Tetragonal Zr2Nb2Ta4SiGe3 from first principles

This crystal was built from ZrNbV2Ge2 (P4mm) by replacing V by Ta, then replacing 25% of the Ge by Si in an ordered pattern.

r2SCAN: meta-GGA DFT (VASP), gave the structure
PBEsol: plane-wave DFT (GPAW), relaxed for itself
MACE-MPA-0: machine-learned potential, relaxed for itself
AM05: plane-wave DFT (VASP), at the r2SCAN geometry

Computing times, on virtual CPUs of a shared Intel Xeon server
Method | k-points | One run
r2SCAN (VASP) | 6×6×6 | not given
PBEsol (GPAW) | 6×6×6 | 2.7 min on 6 CPUs
AM05 (VASP) | 6×6×6 | not given
MACE-MPA-0 | n/a | under 1 s on 1 CPU
One run is the wall time to compute the 12-atom cell from scratch, at fixed geometry with those k-points, plus any analysis of its bands, orbitals and charges, which differs between methods.

The density of states is a broadened average over interpolated bands, and can be 20% or more from the value at the Fermi level itself.

The crystal is tetragonal, I4mm (No. 107), with a = 5.370 Å, c = 14.791 Å. Its sites are Ta 8c (0.249, 0.249, 0.3152); Si 2a (0, 0, 0.1842); Ge 2a (0, 0, 0.6823), 4b (0, 1/2, 0.4514); Zr 2a (0, 0, 0.0008), 2a (0, 0, 0.4989); Nb 4b (0, 1/2, 0.1382).

Property | r2SCAN | PBEsol | MACE-MPA-0 | AM05
Formation energy (eV/atom) | −0.562 | −0.552 | −0.501 | n/a
Volume per atom (Å³) | 17.77 | 17.42 | 17.93 | n/a
Density of states within 0.4 eV of E_F (states/eV per atom) | 0.40 | 0.46 | n/a | 0.46

It has no band gap in r2SCAN, and the states at the Fermi level are mainly Nb d, Ta d and Zr d.

At 0 K, MACE-MPA-0 finds almost no stiffness against one strain. Its r2SCAN energy of mixing from ZrNbTa2Ge2 and ZrNbTa2Si2 in the P4mm structure is −4 meV/atom.